Relaxed structures: Ga3AlO6

A uniaxial stress strained Ga3AlO6 along [100]. Positive strain is tensile. Indices refer to the conventional cell of the ordered crystal (Cm). The atoms and the rest of the lattice relaxed, so that the only stress is the imposed one.

Ga3AlO6 (Cm), +1.2% uniaxial strain along [100], relaxed in PBEsol (VASP):
{"group": "Cm", "cell": {"a": 12.294, "b": 2.997, "c": 5.751, "beta": 103.97}, "sites": [["Al", "2a", 0.1592, 0.5, 0.3154], ["Ga", "2a", 0.0924, 0, 0.7965], ["Ga", "2a", 0.3408, 0, 0.6837], ["Ga", "2a", 0.4125, 0.5, 0.2086], ["O", "2a", 0.0019, 0.5, 0.2594], ["O", "2a", 0.0028, 0.5, 0.7413], ["O", "2a", 0.1622, 0, 0.1167], ["O", "2a", 0.172, 0, 0.5558], ["O", "2a", 0.3225, 0.5, 0.4297], ["O", "2a", 0.3336, 0.5, 0.8929]]}

Ga3AlO6 (Cm), +2.4% uniaxial strain along [100], relaxed in PBEsol (VASP):
{"group": "Cm", "cell": {"a": 12.44, "b": 2.987, "c": 5.729, "beta": 103.98}, "sites": [["Al", "2a", 0.3409, 0, 0.6847], ["Ga", "2a", 0.0864, 0, 0.7894], ["Ga", "2a", 0.1592, 0.5, 0.3162], ["Ga", "2a", 0.4088, 0.5, 0.2054], ["O", "2a", 0.1651, 0, 0.1058], ["O", "2a", 0.1779, 0, 0.5715], ["O", "2a", 0.3275, 0.5, 0.4431], ["O", "2a", 0.3388, 0.5, 0.8846], ["O", "2a", 0.4973, 0, 0.7391], ["O", "2a", 0.4981, 0, 0.2601]]}

Ga3AlO6 (Cm), +3.6% uniaxial strain along [100], relaxed in PBEsol (VASP):
{"group": "Cm", "cell": {"a": 12.586, "b": 2.978, "c": 5.709, "beta": 104.03}, "sites": [["Al", "2a", 0.3411, 0, 0.6848], ["Ga", "2a", 0.0854, 0, 0.7873], ["Ga", "2a", 0.159, 0.5, 0.3161], ["Ga", "2a", 0.4099, 0.5, 0.2075], ["O", "2a", 0.164, 0, 0.1045], ["O", "2a", 0.1783, 0, 0.5724], ["O", "2a", 0.3271, 0.5, 0.4422], ["O", "2a", 0.3397, 0.5, 0.8858], ["O", "2a", 0.4966, 0, 0.738], ["O", "2a", 0.4988, 0, 0.2614]]}

Ga3AlO6 (Cm), +3.6% uniaxial strain along [100], other dimensions held, relaxed in PBEsol (VASP):
{"group": "Cm", "cell": {"a": 12.585, "b": 3.006, "c": 5.787, "beta": 104.45}, "sites": [["Al", "2a", 0.1581, 0.5, 0.3156], ["Ga", "2a", 0.0911, 0, 0.7937], ["Ga", "2a", 0.3417, 0, 0.6832], ["Ga", "2a", 0.4135, 0.5, 0.2116], ["O", "2a", 0.0019, 0.5, 0.2622], ["O", "2a", 0.0027, 0.5, 0.7387], ["O", "2a", 0.1588, 0, 0.1162], ["O", "2a", 0.1729, 0, 0.5583], ["O", "2a", 0.3217, 0.5, 0.4274], ["O", "2a", 0.3376, 0.5, 0.8932]]}
